CoNiAl12 (P-1)

CoNiAl12 was built from NiAl6 (C2/m; itself made from Al by substitution) by replacing 50% of the Ni by Co in an ordered pattern.

How was it computed?
We optimised the atoms and lattice with plane-wave r2SCAN in VASP, keeping the symmetry. For comparison we relaxed it with the machine-learned potential MACE-MPA-0.

Computing times, on virtual CPUs of a shared Intel Xeon server
Method | k-points | One run
r2SCAN (VASP) | 8×8×6 | not given
r2SCAN (GPAW) | 8×8×6 | 13 min on 8 CPUs
MS2 (VASP) | 8×8×6 | not given
MACE-MPA-0 | n/a | under 1 s on 1 CPU
One run is the wall time to compute the 14-atom cell from scratch, at fixed geometry with those k-points, plus any analysis of its bands, orbitals and charges, which differs between methods.

The properties listed below are for a state with no moment on Co or Ni. The density of states is a broadened average over interpolated bands, and can be 20% or more from the value at the Fermi level itself.

What does the calculation predict?
Property | r2SCAN | MACE-MPA-0
Formation energy (eV/atom) | −0.129 | −0.156
Volume per atom (Å³) | 15.07 | 15.37
Bulk modulus (GPa) | n/a | 92
Density of states within 0.4 eV of E_F (states/eV per atom) | 0.37 | n/a

It has no band gap in r2SCAN.

What is known of its stability?
At 0 K, MACE-MPA-0 finds no imaginary vibration in a supercell of 56 atoms.

Where are the atoms?
data_CoNiAl12
_symmetry_space_group_name_H-M 'P-1'
_symmetry_Int_Tables_number 2
_cell_length_a 5.342
_cell_length_b 5.45
_cell_length_c 8.161
_cell_angle_alpha 109.47
_cell_angle_beta 97.27
_cell_angle_gamma 104.61
loop_
_atom_site_label
_atom_site_fract_x
_atom_site_fract_y
_atom_site_fract_z
Al1 0.7426 0.1944 0.0176
Al2 0.7432 0.6951 0.019
Al3 0.1559 0.1805 0.2788
Al4 0.1612 0.6789 0.2804
Al5 0.3609 0.4302 0.6775
Al6 0.6361 0.073 0.3246
Co1 0 0.5 0.5
Ni1 0 0 0.5